Cubic BiYF6 from first principles

This crystal was derived from BiInF6 (R-3) by replacing In by Ga, then replacing Ga by Y.

Our DFT code relaxed the cell in r2SCAN, with our DFT code's soft PAW datasets, plane waves to 500 eV, Gaussian smearing of 0.02 eV. That geometry also served for the hybrid HSE06 (our DFT code). A copy was also relaxed with PBEsol (our DFT code) and the machine-learned potential SevenNet-l3i5.

Computing times, on virtual CPUs of a shared AMD EPYC server
Method | k-points | One run
r2SCAN (our DFT code) | 6×6×6 | 35 s on 1 CPU
PBEsol (our DFT code) | 6×6×6 | 12 s on 1 CPU
r2SCAN+D3(BJ)-ATM (our DFT code) | 6×6×6 | 13 s on 1 CPU
HSE06 (our DFT code) | 3×3×3 | 33 s on 1 CPU
DD-RSH-CAM (VASP) | 3×3×3 | not given
HSE06+BSE (VASP) | 5×5×5 | not given
SevenNet-l3i5 | n/a | under 1 s on 1 CPU
One run is the wall time to compute the 8-atom cell from scratch, at fixed geometry with those k-points, plus any analysis of its bands, orbitals and charges, which differs between methods. One run of DD-RSH-CAM (VASP) leaves out the run for its permittivity. The time of a method with +BSE in its name includes its semilocal bands and screening, but not the run whose gap it borrows.

Spin-orbit coupling is left out of the properties listed below, though the crystal holds Bi.

{"space_group": "Fm-3m (No. 225)", "abc_angstrom": [8.882, 8.882, 8.882], "angles": [90, 90, 90], "sites": [["F", "24e", 0, 0, 0.255], ["Y", "4b", 0, 0, 0.5], ["Bi", "4a", 0, 0, 0]]}

Y has 6 F at 2.18 Å; Bi has 6 F at 2.27 Å.

Property | r2SCAN | HSE06 | PBEsol | SevenNet-l3i5
Band gap (eV) | 6.04 | 6.93 | 5.43 | n/a
Formation energy (eV/atom) | −3.436 | n/a | −3.226 | −3.304
Volume per atom (Å³) | 21.90 | n/a | 21.70 | 22.47
Mean static permittivity | 7.4 | n/a | 7.8 | n/a
Bulk modulus (GPa) | n/a | n/a | 72 | 62
Harmonic-mean electron mass (m_e) | 0.976 | n/a | 0.928 | n/a
Harmonic-mean hole mass (m_e) | 0.81 | n/a | 0.76 | n/a
Long-wavelength refractive index | 1.46 | n/a | 1.50 | n/a
Shear modulus (GPa) | n/a | n/a | 26 | 27
Highest TO phonon at Γ (cm⁻¹) | 572 | n/a | 565 | 549

In r2SCAN the gap is direct; the valence edge is mainly F p and Bi s. The hybrid DD-RSH-CAM in the program VASP disagrees on the band gap, giving 10.13 eV. Excitons were added by the Bethe-Salpeter equation (HSE06+BSE, in VASP), on PBEsol bands moved rigidly to the gap of HSE06. In tests, such excitons' binding energies lay up to 35% above those of published calculations. The ions are held still. In a polar crystal their screening weakens the real binding, at times severalfold if it is well under 1 eV. The equation's k-mesh and limited bands can put its refractive index 5% off, or 10% near the absorption edge. HSE06's gap is often 1 to 3 eV too narrow in a wide-gap crystal, and about 1 eV in a thin film, which puts the excitons too low by as much, and an index up to 15% too high. In HSE06+BSE, the lowest direct exciton's binding energy is 1.57 eV, the lowest bright exciton's energy is 5.36 eV and the mean refractive index at 589 nm is 1.62. The binding energy counts from the smallest direct gap, and that exciton is bright.

At 0 K, r2SCAN finds no imaginary vibration at the zone centre, though r2SCAN+D3(BJ)-ATM in our DFT code finds a vibration that is very soft or unstable.